Relaxed structures: W2Mo

In W2Mo, every Mo atom was replaced by Ti, Nb or Ru. Each began in the structure of W2Mo, and the atoms and the lattice relaxed within its symmetry.

W2Mo (Cmmm), relaxed in AM05 (VASP):
{"group": "Cmmm", "cell": {"a": 4.431, "b": 13.291, "c": 3.133}, "sites": [["Mo", "4i", 0, 0.1667, 0], ["W", "2b", 0, 0.5, 0], ["W", "2d", 0, 0, 0.5], ["W", "4j", 0, 0.3333, 0.5]]}

W2Mo (Cmmm), relaxed in vdW-DF3-opt2 (Quantum ESPRESSO):
{"group": "Cmmm", "cell": {"a": 4.466, "b": 13.399, "c": 3.159}, "sites": [["Mo", "4i", 0, 0.1668, 0], ["W", "2b", 0, 0.5, 0], ["W", "2d", 0, 0, 0.5], ["W", "4j", 0, 0.333, 0.5]]}

W2Mo (Cmmm), relaxed in r2SCAN+D3(BJ) (our DFT code):
{"group": "Cmmm", "cell": {"a": 4.458, "b": 13.369, "c": 3.15}, "sites": [["Mo", "4i", 0, 0.1667, 0], ["W", "2b", 0, 0.5, 0], ["W", "2d", 0, 0, 0.5], ["W", "4j", 0, 0.3331, 0.5]]}

W2Mo (Cmmm), relaxed in HSE06 (our DFT code):
{"group": "Cmmm", "cell": {"a": 4.459, "b": 13.373, "c": 3.155}, "sites": [["Mo", "4i", 0, 0.1667, 0], ["W", "2b", 0, 0.5, 0], ["W", "2d", 0, 0, 0.5], ["W", "4j", 0, 0.3328, 0.5]]}

W2Ti (Cmmm), relaxed in r2SCAN+D3(BJ) (our DFT code):
{"group": "Cmmm", "cell": {"a": 4.46, "b": 13.394, "c": 3.137}, "sites": [["Ti", "4i", 0, 0.1686, 0], ["W", "2b", 0, 0.5, 0], ["W", "2d", 0, 0, 0.5], ["W", "4j", 0, 0.3355, 0.5]]}

W2Ti (Cmmm), relaxed in HSE06 (our DFT code):
{"group": "Cmmm", "cell": {"a": 4.477, "b": 13.456, "c": 3.141}, "sites": [["Ti", "4i", 0, 0.1696, 0], ["W", "2b", 0, 0.5, 0], ["W", "2d", 0, 0, 0.5], ["W", "4j", 0, 0.3361, 0.5]]}

W2Nb (Cmmm), relaxed in AM05 (VASP):
{"group": "Cmmm", "cell": {"a": 4.498, "b": 13.5, "c": 3.177}, "sites": [["Nb", "4i", 0, 0.166, 0], ["W", "2b", 0, 0.5, 0], ["W", "2d", 0, 0, 0.5], ["W", "4j", 0, 0.336, 0.5]]}

W2Nb (Cmmm), relaxed in vdW-DF3-opt2 (Quantum ESPRESSO):
{"group": "Cmmm", "cell": {"a": 4.525, "b": 13.591, "c": 3.198}, "sites": [["Nb", "4i", 0, 0.1661, 0], ["W", "2b", 0, 0.5, 0], ["W", "2d", 0, 0, 0.5], ["W", "4j", 0, 0.3355, 0.5]]}

W2Nb (Cmmm), relaxed in r2SCAN+D3(BJ) (our DFT code):
{"group": "Cmmm", "cell": {"a": 4.517, "b": 13.56, "c": 3.191}, "sites": [["Nb", "4i", 0, 0.166, 0], ["W", "2b", 0, 0.5, 0], ["W", "2d", 0, 0, 0.5], ["W", "4j", 0, 0.3357, 0.5]]}

W2Nb (Cmmm), relaxed in HSE06 (our DFT code):
{"group": "Cmmm", "cell": {"a": 4.524, "b": 13.572, "c": 3.195}, "sites": [["Nb", "4i", 0, 0.166, 0], ["W", "2b", 0, 0.5, 0], ["W", "2d", 0, 0, 0.5], ["W", "4j", 0, 0.3358, 0.5]]}

W2Ru (Cmmm), unstable to distortion according to a learned potential, relaxed in r2SCAN+D3(BJ) (our DFT code):
{"group": "Cmmm", "cell": {"a": 4.398, "b": 13.463, "c": 3.061}, "sites": [["Ru", "4i", 0, 0.1793, 0], ["W", "2b", 0, 0.5, 0], ["W", "2d", 0, 0, 0.5], ["W", "4j", 0, 0.3425, 0.5]]}

W2Ru (Cmmm), unstable to distortion according to a learned potential, relaxed in HSE06 (our DFT code):
{"group": "Cmmm", "cell": {"a": 4.396, "b": 13.483, "c": 3.062}, "sites": [["Ru", "4i", 0, 0.1799, 0], ["W", "2b", 0, 0.5, 0], ["W", "2d", 0, 0, 0.5], ["W", "4j", 0, 0.3431, 0.5]]}

W2Ti (Cmmm), held on the lattice of W2Mo, relaxed in r2SCAN (our DFT code):
{"group": "Cmmm", "cell": {"a": 4.473, "b": 13.42, "c": 3.162}, "sites": [["Ti", "4i", 0, 0.1687, 0], ["W", "2b", 0, 0.5, 0], ["W", "2d", 0, 0, 0.5], ["W", "4j", 0, 0.3358, 0.5]]}

W2Ti (Cmmm), held on the lattice of W2Mo, relaxed in PBEsol (our DFT code):
{"group": "Cmmm", "cell": {"a": 4.449, "b": 13.347, "c": 3.146}, "sites": [["Ti", "4i", 0, 0.1682, 0], ["W", "2b", 0, 0.5, 0], ["W", "2d", 0, 0, 0.5], ["W", "4j", 0, 0.3351, 0.5]]}

W2Ti (Cmmm), held on the lattice of W2Mo, relaxed in r2SCAN+D3(BJ) (our DFT code):
{"group": "Cmmm", "cell": {"a": 4.458, "b": 13.369, "c": 3.15}, "sites": [["Ti", "4i", 0, 0.1687, 0], ["W", "2b", 0, 0.5, 0], ["W", "2d", 0, 0, 0.5], ["W", "4j", 0, 0.3355, 0.5]]}

W2Ti (Cmmm), held on the lattice of W2Mo, relaxed in HSE06 (our DFT code):
{"group": "Cmmm", "cell": {"a": 4.46, "b": 13.374, "c": 3.155}, "sites": [["Ti", "4i", 0, 0.1695, 0], ["W", "2b", 0, 0.5, 0], ["W", "2d", 0, 0, 0.5], ["W", "4j", 0, 0.3358, 0.5]]}
